Relaxed structures: PtNi3

Shear strain was applied to PtNi3 between [110] and [001]. The strain is the decrease of the right angle between them, in hundredths of a radian. Only the atoms relaxed in the strained cells.

PtNi3 (Pm-3m), spin-polarized, relaxed in r2SCAN (VASP):
{"group": "Pm-3m", "cell": {"a": 3.624}, "sites": [["Ni", "3c", 0, 0.5, 0.5], ["Pt", "1a", 0, 0, 0]]}

PtNi3 (Pm-3m), spin-polarized, relaxed in WC (Quantum ESPRESSO):
{"group": "Pm-3m", "cell": {"a": 3.602}, "sites": [["Ni", "3c", 0, 0.5, 0.5], ["Pt", "1a", 0, 0, 0]]}

PtNi3 (Pm-3m), spin-polarized, relaxed in TPSS (VASP):
{"group": "Pm-3m", "cell": {"a": 3.621}, "sites": [["Ni", "3c", 0, 0.5, 0.5], ["Pt", "1a", 0, 0, 0]]}

PtNi3 (Pm-3m), +1.2% shear strain between [110] and [001], spin-polarized, relaxed in r2SCAN (VASP):
{"group": "C2/m", "cell": {"a": 5.125, "b": 5.125, "c": 3.624, "beta": 90.69}, "sites": [["Ni", "2b", 0, 0.5, 0], ["Ni", "4f", 0.25, 0.25, 0.5], ["Pt", "2a", 0, 0, 0]]}

PtNi3 (Pm-3m), +1.2% shear strain between [110] and [001], spin-polarized, relaxed in PBEsol (VASP):
{"group": "C2/m", "cell": {"a": 5.09, "b": 5.09, "c": 3.599, "beta": 90.69}, "sites": [["Ni", "2b", 0, 0.5, 0], ["Ni", "4f", 0.25, 0.25, 0.5], ["Pt", "2a", 0, 0, 0]]}

PtNi3 (Pm-3m), +1.2% shear strain between [110] and [001], spin-polarized, relaxed in WC (Quantum ESPRESSO):
{"group": "C2/m", "cell": {"a": 5.095, "b": 5.095, "c": 3.602, "beta": 90.69}, "sites": [["Ni", "2b", 0, 0.5, 0], ["Ni", "4f", 0.25, 0.25, 0.5], ["Pt", "2a", 0, 0, 0]]}

PtNi3 (Pm-3m), +1.2% shear strain between [110] and [001], spin-polarized, relaxed in LDA (SIESTA):
{"group": "C2/m", "cell": {"a": 5.038, "b": 5.038, "c": 3.562, "beta": 90.69}, "sites": [["Ni", "2b", 0, 0.5, 0], ["Ni", "4f", 0.25, 0.25, 0.5], ["Pt", "2a", 0, 0, 0]]}

PtNi3 (Pm-3m), +2.4% shear strain between [110] and [001], spin-polarized, relaxed in r2SCAN (VASP):
{"group": "C2/m", "cell": {"a": 5.125, "b": 5.125, "c": 3.624, "beta": 91.38}, "sites": [["Ni", "2b", 0, 0.5, 0], ["Ni", "4f", 0.25, 0.25, 0.5], ["Pt", "2a", 0, 0, 0]]}

PtNi3 (Pm-3m), +2.4% shear strain between [110] and [001], spin-polarized, relaxed in PBEsol (VASP):
{"group": "C2/m", "cell": {"a": 5.09, "b": 5.09, "c": 3.599, "beta": 91.38}, "sites": [["Ni", "2b", 0, 0.5, 0], ["Ni", "4f", 0.25, 0.25, 0.5], ["Pt", "2a", 0, 0, 0]]}

PtNi3 (Pm-3m), +2.4% shear strain between [110] and [001], spin-polarized, relaxed in WC (Quantum ESPRESSO):
{"group": "C2/m", "cell": {"a": 5.095, "b": 5.095, "c": 3.603, "beta": 91.38}, "sites": [["Ni", "2b", 0, 0.5, 0], ["Ni", "4f", 0.25, 0.25, 0.5], ["Pt", "2a", 0, 0, 0]]}

PtNi3 (Pm-3m), +2.4% shear strain between [110] and [001], spin-polarized, relaxed in LDA (SIESTA):
{"group": "C2/m", "cell": {"a": 5.038, "b": 5.038, "c": 3.563, "beta": 91.38}, "sites": [["Ni", "2b", 0, 0.5, 0], ["Ni", "4f", 0.25, 0.25, 0.5], ["Pt", "2a", 0, 0, 0]]}

PtNi3 (Pm-3m), +3.6% shear strain between [110] and [001], spin-polarized, relaxed in r2SCAN (VASP):
{"group": "C2/m", "cell": {"a": 5.126, "b": 5.125, "c": 3.625, "beta": 92.06}, "sites": [["Ni", "2b", 0, 0.5, 0], ["Ni", "4f", 0.25, 0.25, 0.5], ["Pt", "2a", 0, 0, 0]]}

PtNi3 (Pm-3m), +3.6% shear strain between [110] and [001], spin-polarized, relaxed in PBEsol (VASP):
{"group": "C2/m", "cell": {"a": 5.091, "b": 5.09, "c": 3.6, "beta": 92.06}, "sites": [["Ni", "2b", 0, 0.5, 0], ["Ni", "4f", 0.25, 0.25, 0.5], ["Pt", "2a", 0, 0, 0]]}

PtNi3 (Pm-3m), +3.6% shear strain between [110] and [001], spin-polarized, relaxed in WC (Quantum ESPRESSO):
{"group": "C2/m", "cell": {"a": 5.095, "b": 5.095, "c": 3.603, "beta": 92.06}, "sites": [["Ni", "2b", 0, 0.5, 0], ["Ni", "4f", 0.25, 0.25, 0.5], ["Pt", "2a", 0, 0, 0]]}

PtNi3 (Pm-3m), +3.6% shear strain between [110] and [001], spin-polarized, relaxed in TPSS (VASP):
{"group": "C2/m", "cell": {"a": 5.121, "b": 5.121, "c": 3.621, "beta": 92.06}, "sites": [["Ni", "2b", 0, 0.5, 0], ["Ni", "4f", 0.25, 0.25, 0.5], ["Pt", "2a", 0, 0, 0]]}
